Relaxed structures: SrRuIrO6

One point defect at a time was put into SrRuIrO6: Kr interstitial; H interstitial; F interstitial. The perfect cell has 27 atoms. Its lattice was held, and the atoms relaxed.

SrRuIrO6 (P312), spin-polarized, relaxed in r2SCAN+D3(BJ) (doubtful):
{"group": "P312", "cell": {"a": 5.252, "c": 5.163}, "sites": [["Ir", "1d", "1/3", "2/3", 0.5], ["O", "6l", 0.3833, 0.0018, 0.2965], ["Ru", "1f", "2/3", "1/3", 0.5], ["Sr", "1a", 0, 0, 0]]}

A neutral Kr interstitial in SrRuIrO6 (P312), 27-atom cell, spin-polarized, relaxed in r2SCAN (doubtful):
{"group": "R32", "cell": {"a": 9.108, "c": 15.631}, "sites": [["Ir", "9e", 0, 0.329, 0.5], ["Kr", "3a", 0, 0, 0], ["O", "18f", 0.0593, 0.1931, 0.4274], ["O", "18f", 0.0708, 0.2165, 0.7512], ["O", "18f", 0.1025, 0.8874, 0.1279], ["Ru", "3b", 0, 0, 0.5], ["Ru", "6c", 0, 0, 0.1924], ["Sr", "9d", 0, 0.6472, 0]]}

A neutral Kr interstitial in SrRuIrO6 (P312), 27-atom cell, spin-polarized, relaxed in PBEsol:
{"group": "R32", "cell": {"a": 9.115, "c": 15.329}, "sites": [["Ir", "9e", 0, 0.3322, 0.5], ["Kr", "3a", 0, 0, 0], ["O", "18f", 0.0511, 0.19, 0.4268], ["O", "18f", 0.0707, 0.2203, 0.7488], ["O", "18f", 0.0993, 0.8878, 0.1306], ["Ru", "3b", 0, 0, 0.5], ["Ru", "6c", 0, 0, 0.1957], ["Sr", "9d", 0, 0.6447, 0]]}

A neutral Kr interstitial in SrRuIrO6 (P312), 27-atom cell, spin-polarized, relaxed in r2SCAN+D3(BJ) (doubtful):
{"group": "R32", "cell": {"a": 9.096, "c": 15.489}, "sites": [["Ir", "9e", 0, 0.3291, 0.5], ["Kr", "3a", 0, 0, 0], ["O", "18f", 0.0582, 0.1924, 0.4267], ["O", "18f", 0.0702, 0.2172, 0.7502], ["O", "18f", 0.1011, 0.8856, 0.1286], ["Ru", "3b", 0, 0, 0.5], ["Ru", "6c", 0, 0, 0.1935], ["Sr", "9d", 0, 0.648, 0]]}

A neutral H interstitial in SrRuIrO6 (P312), 27-atom cell, spin-polarized, relaxed in r2SCAN (doubtful):
28
Lattice="2.6293 4.5541 -5.2105 2.6293 -4.5541 -5.2105 -5.2586 0 -5.2105" pbc="T T T"
O -0.951 -1.665 -12.003
O 1.993 0.078 -11.998
O -0.913 1.75 -11.995
Sr -2.501 -4.294 -10.383
Sr 0.032 0.055 -10.406
O -1.555 -2.684 -8.877
O 1.038 -1.66 -8.852
O -1.97 0.055 -8.854
O 3.321 0.061 -8.886
O -1.551 2.887 -8.902
O 1.037 1.812 -8.814
Ir 0.043 -2.95 -7.793
Ru -2.609 -1.456 -7.793
Ru 2.686 -1.44 -7.843
Ir 2.647 1.545 -7.771
Ir -2.585 1.584 -7.834
Ru -0.008 3.105 -7.816
O 1.696 -2.721 -6.762
O -0.977 -1.678 -6.738
O 2.037 0.031 -6.736
O -3.19 0.083 -6.741
O -0.965 1.818 -6.738
O 1.67 2.937 -6.525
H 1.404 2.481 -5.7
Sr -0.003 -0.032 -5.183
O 1.063 1.854 -3.754
O 1.013 -1.603 -3.571
O -1.902 0.048 -3.573

A neutral H interstitial in SrRuIrO6 (P312), 27-atom cell, spin-polarized, relaxed in PBEsol:
28
Lattice="2.6312 4.5573 -5.1096 2.6312 -4.5573 -5.1096 -5.2623 0 -5.1096" pbc="T T T"
O -0.965 -1.653 -11.796
O 2.014 0.064 -11.75
O -0.933 1.783 -11.741
Sr -2.502 -4.311 -10.184
Sr 0.038 0.052 -10.204
O -1.564 -2.691 -8.698
O 1.045 -1.665 -8.69
O -1.966 0.051 -8.694
O 3.255 0.101 -8.744
O -1.547 2.879 -8.75
O 1.026 1.802 -8.589
Ru 2.685 -1.434 -7.706
Ir -2.595 1.597 -7.709
Ir 0.055 -2.965 -7.644
Ru -2.593 -1.441 -7.639
Ir 2.674 1.556 -7.614
Ru -0.018 3.091 -7.636
O 1.71 -2.735 -6.652
O -0.974 -1.681 -6.599
O 2.077 0.027 -6.584
O -3.211 0.084 -6.638
O -1.012 1.836 -6.579
O 1.674 2.893 -6.374
H 1.432 2.448 -5.503
Sr -0.006 -0.014 -5.078
O 1.089 1.91 -3.766
O 1.032 -1.635 -3.525
O -1.922 0.053 -3.517

A neutral H interstitial in SrRuIrO6 (P312), 27-atom cell, spin-polarized, relaxed in r2SCAN+D3(BJ) (doubtful):
28
Lattice="2.6259 4.5482 -5.1629 2.6259 -4.5482 -5.1629 -5.2518 0 -5.1629" pbc="T T T"
O -0.949 -1.661 -11.887
O 1.992 0.078 -11.88
O -0.913 1.748 -11.877
Sr -2.498 -4.294 -10.288
Sr 0.032 0.055 -10.311
O -1.551 -2.678 -8.805
O 1.038 -1.659 -8.781
O -1.97 0.054 -8.784
O 3.317 0.063 -8.816
O -1.547 2.883 -8.832
O 1.034 1.809 -8.742
Ru 2.684 -1.438 -7.774
Ir -2.581 1.583 -7.766
Ir 0.044 -2.947 -7.722
Ru -2.606 -1.454 -7.723
Ir 2.642 1.544 -7.699
Ru -0.007 3.1 -7.744
O 1.696 -2.718 -6.694
O -0.977 -1.678 -6.668
O 2.035 0.029 -6.666
O -3.185 0.083 -6.672
O -0.966 1.816 -6.667
O 1.664 2.929 -6.453
H 1.402 2.477 -5.622
Sr -0.002 -0.026 -5.139
O 1.063 1.855 -3.738
O 1.009 -1.601 -3.544
O -1.899 0.048 -3.548

A neutral F interstitial in SrRuIrO6 (P312), 27-atom cell, spin-polarized, relaxed in r2SCAN (doubtful):
{"group": "R32", "cell": {"a": 9.108, "c": 15.631}, "sites": [["F", "3a", 0, 0, 0], ["Ir", "9d", 0, 0.6652, 0], ["O", "18f", 0.0575, 0.5282, 0.5972], ["O", "18f", 0.0758, 0.5376, 0.2642], ["O", "18f", 0.0825, 0.5407, 0.9336], ["Ru", "9d", 0, 0.335, 0], ["Sr", "3b", 0, 0, 0.5], ["Sr", "6c", 0, 0, 0.1535]]}

A neutral F interstitial in SrRuIrO6 (P312), 27-atom cell, spin-polarized, relaxed in PBEsol:
{"group": "R32", "cell": {"a": 9.115, "c": 15.329}, "sites": [["F", "3a", 0, 0, 0], ["Ir", "9d", 0, 0.6652, 0], ["O", "18f", 0.0618, 0.529, 0.5989], ["O", "18f", 0.0752, 0.5369, 0.2638], ["O", "18f", 0.0819, 0.5408, 0.9329], ["Ru", "9d", 0, 0.3359, 0], ["Sr", "3b", 0, 0, 0.5], ["Sr", "6c", 0, 0, 0.1543]]}

A neutral F interstitial in SrRuIrO6 (P312), 27-atom cell, spin-polarized, relaxed in r2SCAN+D3(BJ) (doubtful):
{"group": "R32", "cell": {"a": 9.096, "c": 15.489}, "sites": [["F", "3a", 0, 0, 0], ["Ir", "9d", 0, 0.6652, 0], ["O", "18f", 0.0573, 0.5281, 0.5964], ["O", "18f", 0.0756, 0.5375, 0.2636], ["O", "18f", 0.0824, 0.5406, 0.933], ["Ru", "9d", 0, 0.3348, 0], ["Sr", "3b", 0, 0, 0.5], ["Sr", "6c", 0, 0, 0.1542]]}
